Relaxed structures: ScAlO3

In ScAlO3, every Sc atom was replaced by Ga, Y, In or Lu. Each began in the structure of ScAlO3, and the atoms and the lattice relaxed within its symmetry.

InAlO3 (R3c), held on the lattice of ScAlO3, relaxed in PBE (VASP):
{"group": "R3c", "cell": {"a": 5.111, "c": 13.325}, "sites": [["Al", "6a", 0, 0, 0.3503], ["In", "6a", 0, 0, 0.1284], ["O", "18b", 0.0695, 0.3429, 0.4238]]}
